Tetragonal Na2AsF5 from first principles

Na2AsF5 was derived from Cs2AsF5 (I4mm) by replacing Cs by Na.

We optimised the atoms and lattice with plane-wave HSE06 in our DFT code, keeping the symmetry. We then ran G0W0@LDA (ABINIT) on the result. For comparison we relaxed it with r2SCAN (our DFT code).

Computing times, on virtual CPUs of a shared AMD EPYC server
Method | k-points | One run
HSE06 (our DFT code) | 5×5×5 | 47 s on 2 CPUs
r2SCAN (our DFT code) | 5×5×5 | 21 s on 1 CPU
rSCAN (GPAW) | 5×5×5 | not given
SCAN+rVV10 (VASP) | 5×5×5 | not given
DD-PBE0 (VASP) | 3×3×3 | not given
G0W0@LDA (ABINIT) | 2×2×2 | not given
QSGW (VASP) | 2×2×2 | not given
G0W0+BSE (VASP) | 5×5×5 | not given
One run is the wall time to compute the 8-atom cell from scratch, at fixed geometry with those k-points, plus any analysis of its bands, orbitals and charges, which differs between methods. One run of DD-PBE0 (VASP) leaves out the run for its permittivity. The time of a method with +BSE in its name includes its semilocal bands and screening, but not the run whose gap it borrows.

A machine-learned potential finds that this structure, once disturbed, distorts and gains at least 64 meV per atom. The G0W0@LDA gap is rough, as its k-mesh is coarse.

The crystal is tetragonal (I4mm). Its primitive cell in extended XYZ format, in Å:
8
Lattice="-2.9061 2.9061 3.4082 2.9061 -2.9061 3.4082 2.9061 2.9061 -3.4082" pbc="T T T"
F 0 0 3.513
F -1.361 1.361 4.996
F 1.361 1.361 4.996
F 1.361 -1.361 4.996
F 1.545 1.545 1.588
As 0 0 5.263
Na 0 2.906 0.246
Na 2.906 0 0.246

Na has 4 F at 2.46 Å; As has 5 F at 1.75 to 1.94 Å.

At 0 K, HSE06 finds it unstable, with imaginary vibration at the zone centre (down to 92i cm⁻¹).

Property | HSE06 | G0W0@LDA | r2SCAN
Band gap (eV) | 6.55 | 8.35 | 5.69
Formation energy (eV/atom) | −2.414 | n/a | −2.516
Volume per atom (Å³) | 14.39 | n/a | 13.33
Harmonic-mean electron mass (m_e) | n/a | n/a | 1.028
Harmonic-mean hole mass (m_e) | n/a | n/a | 3.02
Highest TO phonon at Γ (cm⁻¹) | 660 | n/a | 657

In HSE06 the gap is indirect. QSGW tends to overestimate gaps. The self-consistent QSGW in the program VASP gives a band gap of 9.72 eV. Excitons were added by the Bethe-Salpeter equation (G0W0+BSE, in VASP), on PBEsol bands moved rigidly to the gap of G0W0@LDA. In tests, such excitons' binding energies lay up to 35% above those of published calculations. The ions are held still. In a polar crystal their screening weakens the real binding, at times severalfold if it is well under 1 eV. The equation's k-mesh and limited bands can put its refractive index 5% off, or 10% near the absorption edge. Too narrow a borrowed gap puts the excitons too low by as much, and an index too high. In G0W0+BSE, the lowest direct exciton's binding energy is 2.29 eV, the lowest bright exciton's energy is 6.28 eV and the mean refractive index at 589 nm is 1.52. The binding energy counts from the smallest direct gap, and that exciton is bright.